Relaxed structures: MgPtIn

The outermost plane of In on both faces of a (100) film of MgPtIn was replaced by Al, Ga or Sn. The film has 24 atoms in its cell. They relaxed, at the in-plane lattice that an earlier step gave it.

A (100) film of MgPtIn, about 14 Å thick, relaxed in PBEsol:
24
Lattice="8.804 0 0 0 3.4694 0 0 0 25.1428" pbc="T T F"
In 7.364 1.735 6.39
Mg 4.329 1.735 6.538
Pt 1.278 1.735 6.793
Pt 5.747 0 8.066
In 2.776 0 8.232
Mg 8.777 0 8.319
Mg 4.408 1.735 9.936
In 7.141 1.735 9.951
Pt 1.316 1.735 10.05
In 2.795 0 11.693
Pt 5.718 0 11.733
Mg 8.771 0 11.704
Pt 1.316 1.735 13.41
Mg 4.369 1.735 13.439
In 7.197 1.735 13.45
Pt 5.718 0 15.093
Mg 0.006 0 15.207
In 2.739 0 15.192
Mg 4.375 1.735 16.823
In 7.178 1.735 16.911
Pt 1.345 1.735 17.077
Pt 5.68 0 18.35
Mg 8.731 0 18.605
In 2.962 0 18.752

A (100) film of MgPtIn, about 14 Å thick, relaxed in r2SCAN:
24
Lattice="8.804 0 0 0 3.4694 0 0 0 25.1428" pbc="T T F"
In 7.359 1.735 6.313
Mg 4.346 1.735 6.503
Pt 1.268 1.735 6.722
Pt 5.756 0 8.015
In 2.769 0 8.179
Mg 8.779 0 8.267
Mg 4.411 1.735 9.907
In 7.149 1.735 9.928
Pt 1.302 1.735 10.029
In 2.793 0 11.679
Pt 5.715 0 11.717
Mg 8.774 0 11.703
Pt 1.313 1.735 13.426
Mg 4.372 1.735 13.44
In 7.195 1.735 13.464
Pt 5.704 0 15.114
Mg 0.009 0 15.236
In 2.747 0 15.215
Mg 4.377 1.735 16.875
In 7.171 1.735 16.964
Pt 1.354 1.735 17.128
Pt 5.67 0 18.42
Mg 8.748 0 18.64
In 2.957 0 18.829

A (100) film of MgPtIn, about 14 Å thick, with Al for the outermost In, relaxed in PBEsol:
24
Lattice="8.804 0 0 0 3.4694 0 0 0 25.3546" pbc="T T F"
Mg 4.426 1.735 6.604
Al 7.361 1.735 6.841
Pt 1.019 1.735 6.9
Pt 5.931 0 7.982
In 2.728 0 8.168
Mg 8.777 0 8.551
Mg 4.348 1.735 9.98
In 7.085 1.735 10.106
Pt 1.419 1.735 10.164
Mg 0.005 0 11.772
In 2.831 0 11.824
Pt 5.686 0 11.859
Pt 1.284 1.735 13.495
In 7.233 1.735 13.53
Mg 4.407 1.735 13.582
In 2.683 0 15.249
Pt 5.821 0 15.19
Mg 8.75 0 15.374
Mg 4.375 1.735 16.804
In 7.131 1.735 17.187
Pt 1.529 1.735 17.372
Al 2.959 0 18.514
Pt 5.421 0 18.454
Mg 0.024 0 18.75

A (100) film of MgPtIn, about 14 Å thick, with Al for the outermost In, relaxed in r2SCAN:
24
Lattice="8.804 0 0 0 3.4694 0 0 0 25.3546" pbc="T T F"
Mg 4.444 1.735 6.563
Pt 1.006 1.735 6.824
Al 7.362 1.735 6.786
Pt 5.95 0 7.914
In 2.73 0 8.109
Mg 8.786 0 8.498
Mg 4.339 1.735 9.962
Pt 1.408 1.735 10.145
In 7.089 1.735 10.076
Mg 0.003 0 11.762
In 2.823 0 11.82
Pt 5.676 0 11.839
Pt 1.274 1.735 13.516
In 7.225 1.735 13.535
Mg 4.405 1.735 13.593
Pt 5.81 0 15.21
In 2.687 0 15.279
Mg 8.741 0 15.392
Mg 4.384 1.735 16.856
In 7.132 1.735 17.245
Pt 1.548 1.735 17.441
Pt 5.408 0 18.531
Al 2.96 0 18.568
Mg 0.042 0 18.792

A (100) film of MgPtIn, about 14 Å thick, with Ga for the outermost In, relaxed in PBEsol:
24
Lattice="8.804 0 0 0 3.4694 0 0 0 25.3546" pbc="T T F"
Mg 4.447 1.735 6.635
Ga 7.372 1.735 6.818
Pt 1.074 1.735 6.916
Pt 5.88 0 8.065
In 2.737 0 8.199
Mg 8.753 0 8.516
Mg 4.368 1.735 9.985
In 7.104 1.735 10.12
Pt 1.376 1.735 10.156
In 2.821 0 11.802
Mg 8.797 0 11.792
Pt 5.692 0 11.858
Pt 1.29 1.735 13.496
Mg 4.395 1.735 13.563
In 7.223 1.735 13.552
In 2.702 0 15.235
Pt 5.778 0 15.198
Mg 8.77 0 15.369
Mg 4.351 1.735 16.839
In 7.139 1.735 17.155
Pt 1.478 1.735 17.289
Pt 5.476 0 18.439
Ga 2.97 0 18.536
Mg 0.045 0 18.72

A (100) film of MgPtIn, about 14 Å thick, with Ga for the outermost In, relaxed in r2SCAN:
24
Lattice="8.804 0 0 0 3.4694 0 0 0 25.3546" pbc="T T F"
Mg 4.465 1.735 6.594
Pt 1.059 1.735 6.839
Ga 7.367 1.735 6.757
Pt 5.896 0 8.003
In 2.733 0 8.137
Mg 8.759 0 8.463
Mg 4.364 1.735 9.958
Pt 1.365 1.735 10.136
In 7.11 1.735 10.095
In 2.817 0 11.792
Pt 5.685 0 11.84
Mg 8.799 0 11.785
Pt 1.283 1.735 13.515
Mg 4.397 1.735 13.57
In 7.219 1.735 13.562
Pt 5.767 0 15.219
In 2.708 0 15.26
Mg 8.766 0 15.397
Mg 4.357 1.735 16.892
In 7.135 1.735 17.218
Pt 1.494 1.735 17.352
Pt 5.461 0 18.516
Ga 2.965 0 18.597
Mg 0.063 0 18.761

A (100) film of MgPtIn, about 14 Å thick, with Sn for the outermost In, relaxed in PBEsol:
24
Lattice="8.804 0 0 0 3.4694 0 0 0 25.3546" pbc="T T F"
Sn 7.325 1.735 6.442
Mg 4.357 1.735 6.627
Pt 1.221 1.735 6.899
Pt 5.789 0 8.175
In 2.773 0 8.297
Mg 8.758 0 8.432
Mg 4.397 1.735 10.026
Pt 1.339 1.735 10.13
In 7.146 1.735 10.083
In 2.802 0 11.807
Pt 5.718 0 11.818
Mg 8.796 0 11.808
Pt 1.316 1.735 13.537
Mg 4.394 1.735 13.546
In 7.204 1.735 13.548
Pt 5.741 0 15.224
In 2.744 0 15.272
Mg 8.799 0 15.328
Mg 4.355 1.735 16.922
In 7.175 1.735 17.057
Pt 1.387 1.735 17.18
Pt 5.623 0 18.456
Mg 8.759 0 18.727
Sn 2.923 0 18.913

A (100) film of MgPtIn, about 14 Å thick, with Sn for the outermost In, relaxed in r2SCAN:
24
Lattice="8.804 0 0 0 3.4694 0 0 0 25.3546" pbc="T T F"
Sn 7.322 1.735 6.337
Mg 4.392 1.735 6.601
Pt 1.206 1.735 6.821
Pt 5.807 0 8.135
In 2.761 0 8.239
Mg 8.747 0 8.365
Mg 4.398 1.735 9.992
Pt 1.322 1.735 10.104
In 7.156 1.735 10.065
In 2.799 0 11.791
Pt 5.712 0 11.798
Mg 8.799 0 11.806
Mg 4.397 1.735 13.548
Pt 1.31 1.735 13.557
In 7.201 1.735 13.564
In 2.754 0 15.29
Pt 5.724 0 15.251
Mg 8.8 0 15.363
Mg 4.345 1.735 16.99
In 7.163 1.735 17.116
Pt 1.405 1.735 17.219
Pt 5.608 0 18.533
Mg 8.794 0 18.754
Sn 2.92 0 19.017
